Computed properties of Ta2PtSiGe (I4/m)

This crystal was built from Ti2PtSi2 (P4/mbm) by replacing 50% of the Si by Ge in an ordered pattern, then rearranging the Si and Ge atoms into a pattern of space group I4/m, then replacing Ti by Ta.

We optimised the atoms and lattice with plane-wave r2SCAN in our DFT code, keeping the symmetry. For comparison we relaxed it with the hybrid HSE06 (our DFT code), PBEsol (our DFT code) and the machine-learned potential PET-OMat-S.

Computing times, on virtual CPUs of a shared AMD EPYC server
Method | k-points | One run
r2SCAN (our DFT code) | 5×5×5 | 1.8 min on 1 CPU
r2SCAN (GPAW) | 5×5×5 | not given
PBEsol (our DFT code) | 5×5×5 | 59 s on 1 CPU
r2SCAN+SOC (our DFT code) | 5×5×5 | 2.6 min on 6 CPUs
HSE06 (our DFT code) | 5×5×5 | 74 s on 12 CPUs
HSEsol (our DFT code) | 5×5×5 | 83 s on 12 CPUs
PET-OMat-S | n/a | under 1 s on 1 CPU
One run is the wall time to compute the 20-atom cell from scratch, at fixed geometry with those k-points, plus any analysis of its bands, orbitals and charges, which differs between methods.

HSE06 tends to make a metal's bands too wide and its moments too large, so a GGA is often nearer to measurement. The density of states is a broadened average over interpolated bands, and can be 20% or more from the value at the Fermi level itself.

Tetragonal, I4/m (No. 87), with a = 9.110 Å, c = 7.462 Å
Si 8h (0.381, 0.248, 0)
Ge 8h (0.120, 0.248, 0)
Ta 16i (0.250, 0.079, 0.256)
Pt 4c (0, 1/2, 0), 2b (0, 0, 1/2), 2a (0, 0, 0)

Formation energy (eV/atom): r2SCAN gives −0.365, HSE06 gives −0.454, PBEsol gives −0.412, PET-OMat-S gives −0.335
Volume per atom (Å³): r2SCAN gives 15.48, HSE06 gives 15.44, PBEsol gives 15.32, PET-OMat-S gives 15.85
Bulk modulus (GPa): PET-OMat-S gives 190
Density of states within 0.4 eV of E_F (states/eV per atom): r2SCAN gives 0.48, HSE06 gives 0.40, PBEsol gives 0.50
Highest phonon at Γ (cm⁻¹): PBEsol gives 447, PET-OMat-S gives 422

It has no band gap in r2SCAN, and the states at the Fermi level are mainly Ta d. It has none in HSE06 or HSEsol either.

At 0 K, PBEsol finds no imaginary vibration at the zone centre.